Relaxed structures: Ag2NiSn

Films of Ag2NiSn with (100) faces were cut to different thicknesses. Each has the bulk's composition, and bare surfaces. Indices refer to the conventional cell of the ordered crystal (Pmn21). The in-plane lattice was held at the bulk's, and all atoms relaxed.

Ag2NiSn (Pmn21), relaxed in r2SCAN:
{"group": "Pmn2_1", "cell": {"a": 4.593, "b": 4.818, "c": 5.982}, "sites": [["Ag", "2a", 0, 0.1713, 0.7483], ["Ag", "2a", 0, 0.6892, 0.4984], ["Ni", "2a", 0, 0.1992, 0.2529], ["Sn", "2a", 0, 0.6948, 0.0004]]}

The (100) surface of Ag2NiSn (Pmn21), 4.6 Å film, relaxed in PBEsol:
8
Lattice="4.8111 0 0 0 5.8884 0 0 0 15.2761" pbc="T T F"
Ag 3.366 0.075 6.371
Sn 3.36 2.858 6.401
Ag 0.947 4.429 6.447
Ni 1.008 1.47 6.852
Ni 3.803 4.414 8.424
Ag 3.864 1.485 8.829
Ag 1.445 3.019 8.905
Sn 1.451 5.802 8.875

The (100) surface of Ag2NiSn (Pmn21), 4.6 Å film, relaxed in r2SCAN:
8
Lattice="4.8184 0 0 0 5.9814 0 0 0 15.2761" pbc="T T F"
Ag 3.429 0.086 6.334
Sn 3.432 2.89 6.396
Ag 1.01 4.483 6.441
Ni 1.071 1.513 6.883
Ni 3.747 4.503 8.393
Ag 3.808 1.492 8.835
Ag 1.389 3.077 8.942
Sn 1.387 5.881 8.881

The (100) surface of Ag2NiSn (Pmn21), 6.8 Å film, relaxed in PBEsol:
12
Lattice="4.8111 0 0 0 5.8884 0 0 0 17.5523" pbc="T T F"
Sn 3.298 2.876 6.35
Ag 0.853 4.404 6.381
Ag 3.322 0.01 6.483
Ni 0.951 1.466 6.724
Ag 3.931 1.585 8.776
Ag 1.501 3.04 8.776
Ni 3.871 4.397 8.776
Sn 1.442 5.851 8.776
Ni 0.951 1.466 10.828
Ag 3.322 0.01 11.07
Sn 3.298 2.876 11.203
Ag 0.853 4.404 11.171

The (100) surface of Ag2NiSn (Pmn21), 6.8 Å film, relaxed in r2SCAN:
12
Lattice="4.8184 0 0 0 5.9814 0 0 0 17.5523" pbc="T T F"
Sn 3.33 2.9 6.313
Ag 0.876 4.459 6.335
Ag 3.345 0.001 6.493
Ni 0.979 1.511 6.732
Ag 3.897 1.639 8.776
Ag 1.471 3.117 8.776
Ni 3.833 4.456 8.776
Sn 1.375 5.945 8.776
Ni 0.979 1.511 10.82
Ag 3.345 0.001 11.06
Sn 3.33 2.9 11.239
Ag 0.876 4.459 11.217

The (100) surface of Ag2NiSn (Pmn21), 9.1 Å film, relaxed in PBEsol:
16
Lattice="4.8111 0 0 0 5.8884 0 0 0 19.8284" pbc="T T F"
Sn 3.343 2.857 6.357
Ag 0.904 4.357 6.4
Ag 3.372 5.878 6.481
Ni 1.023 1.509 6.727
Sn 1.494 5.876 8.734
Ag 4.008 1.558 8.762
Ag 1.55 3.011 8.838
Ni 3.921 4.396 8.753
Ag 3.261 0.067 10.991
Ni 0.89 1.452 11.076
Sn 3.317 2.932 11.094
Ag 0.803 4.502 11.066
Ni 3.788 4.453 13.101
Ag 1.439 2.934 13.347
Ag 3.908 1.413 13.428
Sn 1.468 5.801 13.472

The (100) surface of Ag2NiSn (Pmn21), 9.1 Å film, relaxed in r2SCAN:
16
Lattice="4.8184 0 0 0 5.9814 0 0 0 19.8284" pbc="T T F"
Sn 3.401 2.882 6.305
Ag 0.955 4.396 6.355
Ag 3.425 5.958 6.472
Ni 1.081 1.566 6.726
Ag 4.001 1.61 8.745
Ni 3.915 4.459 8.749
Sn 1.46 5.965 8.703
Ag 1.549 3.073 8.856
Ag 3.269 0.082 10.973
Ni 0.904 1.468 11.08
Sn 3.359 2.974 11.126
Ag 0.817 4.601 11.083
Ni 3.737 4.557 13.102
Ag 1.393 2.967 13.357
Ag 3.863 1.405 13.473
Sn 1.418 5.872 13.523
